Crystal record: B8P3N5 (Cm)

B8P3N5 was built from BN (P63mc) by replacing 37.5% of the N by P in an ordered pattern.

The geometry is from PBEsol (VASP, 520 eV cutoff) under symmetry constraints. Single-point runs followed with the hybrid HSE06@PBE (GPAW). Values from the machine-learned potential SevenNet-l3i5 follow a separate relaxation.

Computing times, on virtual CPUs of a shared server
Method | k-points | One run
PBEsol (VASP) | 6×6×6 | not given
HSE06@PBE (GPAW) | 3×3×3 | 2.6 min on 2 CPUs
SevenNet-l3i5 | n/a | 1.4 s on 1 CPU
One run is the wall time to compute the 16-atom cell from scratch, at fixed geometry with those k-points, plus any analysis of its bands, orbitals and charges, which differs between methods.

The formation energy's elemental references include orthorhombic P.

The crystal is monoclinic (Cm). Its primitive cell in extended XYZ format, in Å:
16
Lattice="0 4.6365 -0.0007 2.7963 -0.0008 4.8959 2.7963 0.0008 -4.8959" pbc="T T T"
B 1.398 4.475 1.043
B 2.929 0.082 -1.697
B 2.664 0.081 3.199
B 4.194 4.488 0.879
B 1.398 2.157 -1.046
B 2.81 2.447 -3.103
B 2.782 2.446 1.793
B 4.194 2.398 -1.007
P 1.398 1.711 0.794
P 4.194 1.761 0.8
P 1.398 4.042 -0.798
N 2.852 1.743 -1.701
N 2.74 1.743 3.195
N 2.802 4.042 -3.171
N 2.791 4.042 1.725
N 4.194 4.072 -0.911

Band gap (eV): PBEsol gives 0.98, HSE06@PBE gives 2.00
Formation energy (eV/atom): PBEsol gives −0.543, SevenNet-l3i5 gives −0.472
Volume per atom (Å³): PBEsol gives 7.93, SevenNet-l3i5 gives 8.08
Bulk modulus (GPa): SevenNet-l3i5 gives 215
Harmonic-mean hole mass (m_e): PBEsol gives 0.32

In PBEsol the valence edge is mainly P p and B p. The tight-binding model GFN1-xTB disagrees on the harmonic-mean hole mass, giving 0.52 m_e.

At 0 K, SevenNet-l3i5 finds no imaginary vibration in a supercell of 32 atoms. Its PBEsol energy of mixing from BN and BP in the P63mc structure is +475 meV/atom.